Monoclinic MoSeTe from first principles

The starting structure is that of MoTe2 (P6_3/mmc), with 1/2 of the Te replaced by Se in one ordered arrangement.

rev-vdW-DF2: plane-wave DFT (Quantum ESPRESSO), gave the structure
HSE06@PBE: hybrid DFT (GPAW), at the rev-vdW-DF2 geometry
GLLB-SC: DFT with a model potential (GPAW), at the rev-vdW-DF2 geometry

Computing times, on virtual CPUs of a shared server
Method | k-points | One run
rev-vdW-DF2 (Quantum ESPRESSO) | 7×4×7 | not given
GLLB-SC (GPAW) | 7×4×7 | 18 min on 4 CPUs
HSE06@PBE (GPAW) | 4×3×4 | 21 min on 8 CPUs
One run is the wall time to compute the 12-atom cell from scratch, at fixed geometry with those k-points, plus any analysis of its bands, orbitals and charges, which differs between methods.

The HSE06@PBE k-mesh misses a band edge, which was reached by a step of 0.19 eV along the rev-vdW-DF2 bands. Spin-orbit coupling is left out of the properties listed below, though the crystal holds Te.

Property | Method and value
Band gap (eV) | rev-vdW-DF2 gives 0.67, HSE06@PBE gives 1.12, GLLB-SC gives 1.16
Formation energy (eV/atom) | rev-vdW-DF2 gives −0.440
Volume per atom (Å³) | rev-vdW-DF2 gives 23.22
Harmonic-mean electron mass (m_e) | GLLB-SC gives 0.576
Harmonic-mean hole mass (m_e) | GLLB-SC gives 1.63

In rev-vdW-DF2 the gap is indirect; the valence edge is mainly Mo d; the conduction edge is mainly Mo d.

The crystal is monoclinic (C2/m). Its primitive cell in POSCAR format:
MoSeTe
1.0
0 3.4265 0
-1.2925 0 5.7793
12.8333 -1.7132 5.5453
Se Mo Te
4 4 4
Direct
0.8149 0.8478 0.6298
0.0643 0.2609 0.1286
0.1851 0.1522 0.3702
0.9357 0.7391 0.8714
0.125 0.53 0.2499
0.875 0.47 0.7501
0.6245 0.0522 0.2489
0.3755 0.9478 0.7511
0.3084 0.3483 0.6168
0.5578 0.7669 0.1156
0.6916 0.6517 0.3832
0.4422 0.2331 0.8844